Relaxed structures: InAl3O6

One point defect at a time was put into InAl3O6: Al vacancy (site 2 of 3); In vacancy; Al-on-In antisite. The perfect cell has 40 atoms. Its lattice was held, and the atoms relaxed.

A neutral Al-on-In antisite in InAl3O6 (R3), 40-atom cell, relaxed in PBEsol (VASP):
{"group": "R3", "cell": {"a": 9.929, "c": 13.322}, "sites": [["Al", "3a", 0, 0, 0.1451], ["Al", "3a", 0, 0, 0.3471], ["Al", "3a", 0, 0, 0.6478], ["Al", "3a", 0, 0, 0.8547], ["Al", "9b", 0.0016, 0.5021, 0.6484], ["Al", "9b", 0.006, 0.5024, 0.8541], ["Al", "9b", 0.1698, 0.3398, 0.6827], ["In", "9b", 0.1664, 0.8326, 0.4675], ["O", "9b", 0.0014, 0.8488, 0.251], ["O", "9b", 0.0023, 0.825, 0.5886], ["O", "9b", 0.0026, 0.3425, 0.258], ["O", "9b", 0.0105, 0.1806, 0.0866], ["O", "9b", 0.0141, 0.7016, 0.0805], ["O", "9b", 0.0258, 0.1571, 0.7488], ["O", "9b", 0.1713, 0.6769, 0.5878], ["O", "9b", 0.1829, 0.0364, 0.4146]]}
